Relaxed structures: Al3PAs2

Films of Al3PAs2 with (100) faces were cut to different thicknesses. Each has the bulk's composition, and bare surfaces. Indices refer to the conventional cell of the ordered crystal (I-4m2). On the cubic axes of the simpler crystal in which P and As aren't told apart, (100) is of the type {110}. The in-plane lattice was held at the bulk's, and all atoms relaxed.

The (100) surface of Al3PAs2 (I-4m2), 6.0 Å film, relaxed in PBEsol (GPAW):
18
Lattice="16.8289 0 0 0 3.9706 0 0 0 16.971" pbc="T T F"
As 1.435 0 6.247
As 6.924 0 6.247
P 12.627 0 6.364
Al 2.656 1.985 6.908
Al 8.158 1.985 6.881
Al 13.765 1.985 6.897
Al 0.312 0 8.486
Al 5.802 0 8.486
Al 11.51 0 8.486
P 4.42 1.985 8.486
As 10.021 1.985 8.486
As 15.645 1.985 8.486
Al 2.656 1.985 10.063
Al 8.158 1.985 10.09
Al 13.765 1.985 10.074
P 12.627 0 10.607
As 1.435 0 10.725
As 6.924 0 10.724
